Relaxed structures: Y2Pd2Cu3

Films of Y2Pd2Cu3 with (100) faces were cut to different thicknesses. Each has the bulk's composition, and bare surfaces. Indices refer to the conventional cell of the ordered crystal (C2/m). The in-plane lattice was held at the bulk's, and all atoms relaxed.

Y2Pd2Cu3 (C2/m), relaxed in PBEsol (VASP):
{"group": "C2/m", "cell": {"a": 9.493, "b": 4.259, "c": 6.337, "beta": 111.15}, "sites": [["Cu", "2a", 0, 0, 0], ["Cu", "4i", 0.1065, 0, 0.4267], ["Pd", "4i", 0.1392, 0.5, 0.2078], ["Y", "4i", 0.1476, 0.5, 0.7539]]}

The (100) surface of Y2Pd2Cu3 (C2/m), 4.4 Å film, relaxed in r2SCAN (VASP):
7
Lattice="4.2808 0 0 0 6.3916 0 0 0 15.6138" pbc="T T F"
Y 0 0.239 6.581
Pd 0 3.641 6.576
Cu 2.14 2.331 6.986
Cu 2.14 4.664 7.807
Cu 2.14 0.606 8.627
Y 0 2.698 9.032
Pd 0 5.688 9.038

The (100) surface of Y2Pd2Cu3 (C2/m), 4.4 Å film, relaxed in PBEsol (VASP):
7
Lattice="4.2585 0 0 0 6.3372 0 0 0 15.6138" pbc="T T F"
Y 0 0.252 6.588
Pd 0 3.627 6.602
Cu 2.129 2.311 6.985
Cu 2.129 4.625 7.807
Cu 2.129 0.601 8.629
Y 0 2.66 9.026
Pd 0 5.623 9.012

The (100) surface of Y2Pd2Cu3 (C2/m), 8.9 Å film, relaxed in r2SCAN (VASP):
14
Lattice="4.2808 0 0 0 6.3916 0 0 0 20.0404" pbc="T T F"
Y 0 0.215 6.548
Pd 0 3.671 6.57
Cu 2.14 2.296 6.897
Cu 2.14 4.63 7.753
Cu 2.14 0.593 8.651
Y 0 2.585 9.078
Pd 0 5.551 9.083
Pd 2.14 2.05 10.958
Y 2.14 5.016 10.962
Cu 0 0.616 11.389
Cu 0 2.971 12.287
Cu 0 5.305 13.143
Y 2.14 0.995 13.492
Pd 2.14 3.93 13.47

The (100) surface of Y2Pd2Cu3 (C2/m), 8.9 Å film, relaxed in PBEsol (VASP):
14
Lattice="4.2585 0 0 0 6.3372 0 0 0 20.0404" pbc="T T F"
Y 0 0.251 6.59
Pd 0 3.67 6.614
Cu 2.129 2.294 6.944
Cu 2.129 4.616 7.776
Cu 2.129 0.605 8.697
Y 0 2.58 9.095
Pd 0 5.507 9.082
Y 2.129 4.957 10.945
Pd 2.129 2.03 10.958
Cu 0 0.594 11.343
Cu 0 2.92 12.264
Cu 0 5.242 13.096
Pd 2.129 3.866 13.426
Y 2.129 0.948 13.45

The (100) surface of Y2Pd2Cu3 (C2/m), 13.3 Å film, relaxed in r2SCAN (VASP):
21
Lattice="4.2808 0 0 0 6.3916 0 0 0 24.4671" pbc="T T F"
Y 0 0.216 6.512
Pd 0 3.654 6.54
Cu 2.14 2.288 6.883
Cu 2.14 4.629 7.714
Cu 2.14 0.588 8.644
Pd 0 5.529 9.025
Y 0 2.571 9.057
Y 2.14 5.015 10.913
Pd 2.14 2.075 10.964
Cu 0 0.587 11.305
Cu 0 2.937 12.234
Cu 0 5.287 13.162
Pd 2.14 3.799 13.503
Y 2.14 0.859 13.554
Pd 0 0.345 15.442
Y 0 3.303 15.41
Cu 2.14 5.286 15.823
Cu 2.14 1.245 16.753
Cu 2.14 3.586 17.584
Pd 0 2.22 17.927
Y 0 5.657 17.955

The (100) surface of Y2Pd2Cu3 (C2/m), 13.3 Å film, relaxed in PBEsol (VASP):
21
Lattice="4.2585 0 0 0 6.3372 0 0 0 24.4671" pbc="T T F"
Y 0 0.264 6.58
Pd 0 3.675 6.613
Cu 2.129 2.301 6.949
Cu 2.129 4.629 7.768
Cu 2.129 0.617 8.715
Y 0 2.581 9.101
Pd 0 5.507 9.059
Y 2.129 4.978 10.93
Pd 2.129 2.071 10.987
Cu 0 0.582 11.309
Cu 0 2.912 12.234
Cu 0 5.242 13.158
Y 2.129 0.846 13.537
Pd 2.129 3.753 13.48
Pd 0 0.317 15.408
Y 0 3.243 15.366
Cu 2.129 5.207 15.752
Cu 2.129 1.195 16.699
Cu 2.129 3.522 17.518
Pd 0 2.149 17.854
Y 0 5.56 17.887
